Crystal record: Hf2TiSe4Te2 (C2/m)

The starting structure is that of HfSe2 (P-3m1), with 1/3 of the Se replaced by Te and 1/3 of the Hf replaced by Ti in one ordered arrangement.

We optimised the atoms and lattice with plane-wave r2SCAN+D3(BJ) in our DFT code, keeping the symmetry. We then ran the hybrid HSE06+D3(BJ) (our DFT code) on the result. For comparison we relaxed it with rVV10 (our DFT code).

Computing times, on virtual CPUs of a shared AMD EPYC server
Method | k-points | One run
r2SCAN+D3(BJ) (our DFT code) | 8×8×4 | 1.9 min on 2 CPUs
r2SCAN+D3(BJ) (VASP) | 8×8×4 | not given
rVV10 (our DFT code) | 8×8×4 | 2.3 min on 1 CPU
MS0 (VASP) | 8×8×4 | not given
HSE06+D3(BJ) (our DFT code) | 8×8×4 | 3.5 min on 12 CPUs
One run is the wall time to compute the 9-atom cell from scratch, at fixed geometry with those k-points, plus any analysis of its bands, orbitals and charges, which differs between methods.

HSE06+D3(BJ) tends to make a metal's bands too wide and its moments too large, so a GGA is often nearer to measurement. The density of states is a broadened average over interpolated bands, and can be 20% or more from the value at the Fermi level itself.

The crystal is monoclinic (C2/m). Its primitive cell in JSON:
{"lattice_angstrom": [[0.0, -3.7492, 0.0], [-7.3427, 1.8746, -0.0461], [2.7523, 0.0, -8.5618]], "species": ["Ti", "Se", "Se", "Se", "Se", "Te", "Te", "Hf", "Hf"], "fractional": [[0.0, 0.0, 0.0], [0.8178, 0.6357, 0.8721], [0.1822, 0.3643, 0.1279], [0.4747, 0.9494, 0.1826], [0.5253, 0.0506, 0.8174], [0.8655, 0.7309, 0.4523], [0.1345, 0.2691, 0.5477], [0.6595, 0.319, 0.3202], [0.3405, 0.681, 0.6798]]}

At 0 K, rVV10 finds no imaginary vibration at the zone centre.

Property | Method and value
Formation energy (eV/atom) | r2SCAN+D3(BJ) gives −1.261, rVV10 gives −1.023
Volume per atom (Å³) | r2SCAN+D3(BJ) gives 26.24, rVV10 gives 26.82
Bulk modulus (GPa) | rVV10 gives 31
Density of states at E_F (states/eV per atom) | r2SCAN+D3(BJ) gives 0.23, HSE06+D3(BJ) gives 0.12, rVV10 gives 0.30
Shear modulus (GPa) | rVV10 gives 19
Highest phonon at Γ (cm⁻¹) | rVV10 gives 242

It has no band gap in r2SCAN+D3(BJ). It has none in HSE06+D3(BJ) either.